Relaxed structures: Ba2ScNbO6

In Ba2ScNbO6, one Nb atom in 4 was replaced by Ti or Hf. All runs used one cell of 40 atoms, in which the atoms and the lattice relaxed.

Ti substituting for Nb in Ba2ScNbO6 (Fm-3m), 1 in 4, spin-polarized, relaxed in r2SCAN (VASP):
{"group": "Pm-3m", "cell": {"a": 8.231}, "sites": [["Ba", "8g", 0.2467, 0.2467, 0.2467], ["Nb", "3c", 0, 0.5, 0.5], ["O", "6e", 0, 0, 0.2421], ["O", "6f", 0.2422, 0.5, 0.5], ["O", "12h", 0, 0.2574, 0.5], ["Sc", "1b", 0.5, 0.5, 0.5], ["Sc", "3d", 0, 0, 0.5], ["Ti", "1a", 0, 0, 0]]}

Ti substituting for Nb in Ba2ScNbO6 (Fm-3m), 1 in 4, spin-polarized, relaxed in PBE (VASP):
{"group": "Pm-3m", "cell": {"a": 8.276}, "sites": [["Ba", "8g", 0.2465, 0.2465, 0.2465], ["Nb", "3c", 0, 0.5, 0.5], ["O", "6e", 0, 0, 0.2424], ["O", "6f", 0.2422, 0.5, 0.5], ["O", "12h", 0, 0.2574, 0.5], ["Sc", "1b", 0.5, 0.5, 0.5], ["Sc", "3d", 0, 0, 0.5], ["Ti", "1a", 0, 0, 0]]}

Hf substituting for Nb in Ba2ScNbO6 (Fm-3m), 1 in 4, spin-polarized, relaxed in r2SCAN (VASP):
{"group": "Pm-3m", "cell": {"a": 8.275}, "sites": [["Ba", "8g", 0.2489, 0.2489, 0.2489], ["Hf", "1a", 0, 0, 0], ["Nb", "3c", 0, 0.5, 0.5], ["O", "6e", 0, 0, 0.25], ["O", "6f", 0.2426, 0.5, 0.5], ["O", "12h", 0, 0.2587, 0.5], ["Sc", "1b", 0.5, 0.5, 0.5], ["Sc", "3d", 0, 0, 0.5]]}

Hf substituting for Nb in Ba2ScNbO6 (Fm-3m), 1 in 4, spin-polarized, relaxed in PBE (VASP):
{"group": "Pm-3m", "cell": {"a": 8.322}, "sites": [["Ba", "8g", 0.249, 0.249, 0.249], ["Hf", "1a", 0, 0, 0], ["Nb", "3c", 0, 0.5, 0.5], ["O", "6e", 0, 0, 0.2504], ["O", "6f", 0.2426, 0.5, 0.5], ["O", "12h", 0, 0.2588, 0.5], ["Sc", "1b", 0.5, 0.5, 0.5], ["Sc", "3d", 0, 0, 0.5]]}
